Trigonal LaCr3B4O12 from first principles

The starting structure is that of LaFe3B4O12 (R32), with Fe replaced by Cr.

VASP relaxed the atoms and the lattice in PBE+U, with PBE PAW potentials (B, O, Cr_pv, La), a 520 eV cutoff, Gaussian smearing of 0.05 eV, U = 3.7 eV on Cr d and 4×4×4 k-points along the computed cell's own vectors. r2SCAN was run once at that geometry, with no U, from the same starting spins. Its potential for Cr has the 3p shell in the core. The spins are collinear and spin–orbit coupling is left out, so no moment has an orbital part. An atom's moment is the part within a sphere round it, so the atoms' moments needn't add up to the cell's. In a test, such moments on V to Ni lay typically 0.2 to 0.4 μB from measured ordered moments. In a test, a search of spin orders like the one below ended with antiparallel spins for three in four known antiferromagnets, and with parallel ones for seven in eight ferromagnets.

Computing times, on virtual CPUs of a shared Intel Xeon server
Method | k-points | Work | Runs | Total CPU time
PBE+U (VASP) | 4×4×4 | 1 cell of 20 atoms, relaxed | 3 | 28 min
r2SCAN (VASP) | 4×4×4 | 1 cell of 20 atoms, fixed geometry | 1 | 18 min
A total includes any relaxation, mostly from another method's geometry, and further runs for band edges, spin states, other properties or references, whose cells and meshes can differ.

The PBE+U formation energy is against the pure elements, each relaxed by the same method but with no U on Cr. It includes the fitted corrections of Wang et al. (2021) that the Materials Project uses: −0.687 eV for each O and −1.999 eV for each Cr. In a test on known compounds, such values lay typically 0.05 eV per atom from measured enthalpies, and over 0.18 in one case of ten. It doesn't show whether the crystal is stable against other compounds.

The crystal is trigonal, R32 (No. 155, hexagonal axes), with a = 9.661 Å, c = 7.727 Å. These and the sites are of the conventional cell, and the computed one has 20 atoms.

Element | Site | Position | Spin moment in PBE+U (μB) | Spin moment in r2SCAN (μB)
B | 9e | 0, 0.5579, 1/2 | 0.01 | 0.01
B | 3b | 0, 0, 1/2 | 0.01 | 0.02
O | 18f | 0.1888, 0.2173, 0.1875 | −0.01 | 0.00
O | 9e | 0, 0.1442, 1/2 | −0.02 | −0.01
O | 9e | 0, 0.4128, 1/2 | −0.03 | −0.02
Cr | 9d | 0, 0.4446, 0 | 2.94 | 2.89
La | 3a | 0, 0, 0 | 0.01 | 0.02

Net spin moment of the 20-atom cell: PBE+U gives 9.00 μB, r2SCAN gives 8.99 μB
Formation energy: PBE+U gives −2.847 eV/atom
Volume: PBE+U gives 10.41 Å³ per atom

In PBE+U the state given has parallel spins, and a gap at the computed k-points. Its spins started with sizes of 4 μB on Cr. The crystal was first relaxed from a start with parallel spins, and one other pattern of signs was then tried at that geometry. The first state is the one given. The other had antiparallel spins that don't cancel, with a net moment of 3.00 μB for this cell, and lay within 1 meV per atom of Cr of it, above or below. So small a difference leaves the true order open. The relaxation kept the symmetry of the atoms and their starting spins. Any distortions of under 0.02 Å were then averaged out.